Relaxed structures: In4AlP4As

In In4AlP4As, one In atom in 20 (site 3 of 4) was replaced by Si or Ru. All runs used one cell of 50 atoms, in which the atoms and the lattice relaxed.

Si substituting for In (site 3 of 4) in In4AlP4As (Imm2), 1 in 20, relaxed in r2SCAN:
50
Lattice="8.2282 -4.123 0 4.1245 8.2668 0 -6.1763 -2.0719 14.6408" pbc="T T T"
P 2.037 0.028 1.435
P 6.174 -0.003 1.395
P 2.063 4.143 1.395
P 6.2 4.112 1.435
P 10.295 4.142 1.458
In 6.186 -2.034 2.921
In 6.191 2.029 2.915
In 2.045 2.111 2.915
In 10.279 2.051 2.921
In 6.18 6.203 2.88
P 4.113 -2.128 4.382
P 4.118 2.07 4.383
P 4.124 6.268 4.382
P 8.233 1.877 4.518
P 0.004 2.263 4.518
In 4.187 -0.028 5.826
In 4.05 4.168 5.826
In 0.032 0.065 5.893
Si 0.004 4.131 5.866
In 8.205 4.074 5.893
P 6.373 0.003 7.214
P 1.863 4.137 7.214
P -2.058 -0.002 7.345
P 2.127 0 7.341
P 6.11 4.14 7.341
In 2.056 -2.064 8.837
In -2.023 2.077 8.807
In 2.029 2.08 8.795
In 6.207 2.06 8.795
In 2.032 6.186 8.807
As -0.02 -2.082 10.416
As 4.132 -2.045 10.416
As 0.006 2.066 10.444
As 4.118 2.07 10.385
As 0.002 6.197 10.444
Al 0.001 -4.142 11.773
Al -4.11 0.009 11.777
Al -0.007 -0.013 11.777
Al 4.111 0.015 11.773
Al 0.004 4.131 11.797
P 2.055 -4.134 13.032
P -2.058 -0.002 13.039
P 2.057 0.007 13.032
P -2.058 4.132 13.046
P 2.067 4.131 13.046
In 2.056 -2.064 14.532
In -2.082 -2.062 14.557
In -2.034 2.058 14.557
In 2.076 2.069 14.563
In 6.161 2.071 14.563

Si substituting for In (site 3 of 4) in In4AlP4As (Imm2), 1 in 20, relaxed in PBEsol:
50
Lattice="8.2021 -4.1111 0 4.1093 8.2385 0 -6.1557 -2.0637 14.5653" pbc="T T T"
P 2.029 0.028 1.43
P 6.154 -0.005 1.388
P 2.055 4.129 1.388
P 6.179 4.096 1.43
P 10.26 4.126 1.457
In 6.166 -2.026 2.908
In 6.169 2.019 2.901
In 10.245 2.039 2.908
In 2.04 2.105 2.901
In 6.159 6.181 2.865
P 4.099 -2.122 4.36
P 4.104 2.062 4.361
P 4.11 6.247 4.36
P 8.204 1.874 4.489
P 0.004 2.25 4.489
In 4.172 -0.03 5.794
Si 0.003 4.118 5.83
In 4.036 4.154 5.794
In 0.033 0.065 5.86
In 8.176 4.059 5.86
P 6.348 0.001 7.176
P 1.86 4.123 7.176
P -2.051 -0.002 7.301
P 2.12 -0.001 7.3
P 6.088 4.125 7.3
In 2.02 2.073 8.744
In 6.189 2.051 8.744
In 2.05 -2.057 8.787
In -2.012 2.07 8.755
In 2.019 6.165 8.755
As 4.104 2.062 10.324
As -0.023 -2.077 10.356
As 4.122 -2.038 10.356
As 0.007 2.059 10.39
As 0 6.177 10.39
Al 0.002 -4.13 11.714
Al -4.096 0.013 11.72
Al -0.007 -0.016 11.72
Al 4.098 0.016 11.714
Al 0.003 4.118 11.743
P 2.049 -4.122 12.971
P -2.051 -0.002 12.978
P 2.05 0.008 12.971
P -2.054 4.119 12.986
P 2.06 4.117 12.986
In -2.076 -2.055 14.487
In 2.05 -2.057 14.459
In -2.027 2.052 14.487
In 2.069 2.062 14.493
In 6.139 2.062 14.493

Ru substituting for In (site 3 of 4) in In4AlP4As (Imm2), 1 in 20, spin-polarized, relaxed in r2SCAN:
50
Lattice="8.1996 -4.1121 0 4.0998 8.2243 0 -6.1497 -2.0561 14.712" pbc="T T T"
P 2.037 0.006 1.432
P 6.14 -0.004 1.401
P 2.059 4.116 1.401
P 6.162 4.106 1.432
P 10.25 4.112 1.439
In 6.178 -2.038 2.924
In 6.171 2.032 2.921
In 10.221 2.038 2.924
In 2.028 2.081 2.921
In 6.15 6.168 2.922
P 4.113 -2.118 4.414
P 4.1 2.056 4.402
P 4.086 6.23 4.414
P 8.195 1.818 4.498
P 0.005 2.294 4.498
In 4.202 -0.023 5.885
In 0.023 0.105 5.89
In 8.176 4.007 5.89
Ru 0 4.112 5.892
In 3.997 4.135 5.885
P 6.382 -0.005 7.287
P 1.817 4.117 7.287
P -2.05 0 7.38
P 2.111 0.015 7.371
P 6.088 4.098 7.371
In 2.05 -2.056 8.854
In 6.168 2.027 8.855
In -2.027 2.077 8.856
In 2.031 2.085 8.855
In 2.027 6.147 8.856
As -0.004 -2.066 10.466
As 4.104 -2.046 10.466
As 0.002 2.049 10.494
As 4.1 2.056 10.461
As -0.002 6.175 10.494
Al 0.009 -4.115 11.832
Al -4.096 0.011 11.837
Al -0.003 -0.011 11.837
Al 4.09 0.003 11.832
Al 0 4.112 11.84
P 2.053 -4.114 13.108
P -2.05 0 13.106
P 2.047 0.002 13.108
P -2.053 4.112 13.104
P 2.053 4.113 13.104
In -2.066 -2.054 14.626
In 2.05 -2.056 14.623
In 6.144 2.048 14.631
In -2.034 2.054 14.626
In 2.056 2.064 14.631

Ru substituting for In (site 3 of 4) in In4AlP4As (Imm2), 1 in 20, spin-polarized, relaxed in PBEsol:
50
Lattice="8.179 -4.1035 0 4.0886 8.2053 0 -6.1338 -2.0509 14.6032" pbc="T T T"
P 2.031 0.009 1.424
P 6.13 -0.004 1.402
P 2.048 4.106 1.402
P 6.148 4.093 1.424
P 10.223 4.102 1.439
In 6.171 -2.034 2.915
In 6.164 2.029 2.911
In 10.186 2.032 2.915
In 2.014 2.073 2.911
In 6.133 6.154 2.896
P 4.101 -2.105 4.377
P 4.089 2.051 4.368
P 4.077 6.207 4.377
P 8.173 1.812 4.496
P 0.005 2.29 4.496
In 4.175 -0.02 5.84
In 0.02 0.089 5.841
In 8.158 4.013 5.841
Ru 0 4.103 5.85
In 4.003 4.122 5.84
P 6.366 -0.005 7.199
P 1.813 4.107 7.199
P -2.045 0 7.321
P 2.097 0.013 7.315
P 6.081 4.089 7.315
In 2.045 -2.052 8.786
In 6.15 2.014 8.771
In -2.026 2.08 8.772
In 2.028 2.088 8.771
In 2.025 6.125 8.772
As -0.007 -2.061 10.383
As 4.096 -2.042 10.383
As 0.001 2.05 10.402
As 4.089 2.051 10.374
As -0.002 6.156 10.402
Al 0.012 -4.106 11.748
Al -4.084 0.007 11.749
Al -0.006 -0.006 11.749
Al 4.078 0.003 11.748
Al 0 4.103 11.755
P 2.05 -4.106 13.018
P -2.045 0 13.017
P 2.04 0.003 13.018
P -2.05 4.101 13.015
P 2.049 4.105 13.015
In 2.045 -2.052 14.519
In -2.057 -2.048 14.527
In -2.033 2.049 14.527
In 6.125 2.041 14.527
In 2.053 2.061 14.527
